Relaxed structures: MoAlB

Films of MoAlB with (001) faces were cut to different thicknesses. Each has the bulk's composition, and bare surfaces. The in-plane lattice was held at the bulk's, and all atoms relaxed.

The (001) surface of MoAlB (Cmcm), 4.6 Å film, relaxed in PBEsol (GPAW):
9
Lattice="3.1893 0 0 -1.5947 6.9903 0 0 0 16.0902" pbc="T T F"
Al 0.001 4.172 6.4
Mo 0.001 1.177 6.638
B 0.001 6.58 6.557
B 1.595 0.499 8.045
Al 1.595 2.843 8.045
Mo 1.595 5.757 8.045
Mo 0.001 1.177 9.453
B 0.001 6.58 9.534
Al 0.001 4.172 9.691
